Crystal record: AuIn2Sn (I-4m2)

This crystal was modelled from AuAg2Sn (I-4m2) by replacing Ag by In.

How was it computed?
We optimised the atoms and lattice with plane-wave r2SCAN in our DFT code, keeping the symmetry. For comparison we relaxed it with PBEsol (our DFT code).

Computing times, on virtual CPUs of a shared AMD EPYC server
Method | k-points | One run
r2SCAN (our DFT code) | 12×12×12 | 85 s on 1 CPU
PBEsol (our DFT code) | 12×12×12 | 62 s on 1 CPU
mBEEF (VASP) | 12×12×12 | not given
HSE06 (our DFT code) | 10×10×10 | 97 s on 8 CPUs
HISS+SOC (our DFT code) | 10×10×10 | 5.2 min on 16 CPUs
One run is the wall time to compute the 4-atom cell from scratch, at fixed geometry with those k-points, plus any analysis of its bands, orbitals and charges, which differs between methods.

A machine-learned potential finds that this structure, once disturbed, distorts and gains at least 104 meV per atom. The plasma energy is the unscreened one, from the bands' slopes on the Fermi surface, which was sampled on a fine grid of its own, and not on the k-mesh. It is not the plasmon's energy, which is shifted by transitions between bands. Among metals that have been measured, Drude fits to optical data mostly come within 10% of such values for simple and noble metals. They are up to about 40% lower for transition metals and their compounds, and lower still for strongly correlated ones. The mean over directions is a root mean square. Spin-orbit coupling can matter with Au: in tests on metals with 5d elements, it lowered the plasma energy by 5% typically and 17% at most. The product ρλ of resistivity and mean free path follows from the Fermi surface alone, which was sampled on a fine grid of its own, and not on the k-mesh. It assumes one mean free path λ for all electrons, and gives neither ρ nor λ by itself. The smaller it is, the less resistivity a thin film's or wire's surfaces add. As a guide to real films it is rough: among metals that have been measured, fits to resistivity against thickness match it for some, and are larger for most, at times tenfold. The mean over directions is a harmonic one. Spin-orbit coupling can matter with Au: in tests on W and Pt, it raised ρλ by 10 to 25%.

What does the calculation predict?
Formation energy (eV/atom): r2SCAN gives 0.056, PBEsol gives −0.005
Volume per atom (Å³): r2SCAN gives 23.53, PBEsol gives 22.86
Drude plasma energy (mean over directions), in eV: r2SCAN gives 8.86, PBEsol gives 8.91
Resistivity times mean free path, ρλ (mean over directions), in 10⁻¹⁶ Ω m²: r2SCAN gives 8.8, PBEsol gives 8.3

It has no band gap in r2SCAN. It has none in HSE06 or HISS+SOC either.

What is known of its stability?
At 0 K, PBEsol finds it unstable against strain. In r2SCAN it is unstable against its elements.

Where are the atoms?
The crystal is tetragonal, I-4m2 (No. 119), with a = 4.554 Å, c = 9.075 Å. Its sites are In 2a (0, 0, 0), 2d (1/2, 0, 1/4); Sn 2c (0, 1/2, 1/4); Au 2b (0, 0, 1/2).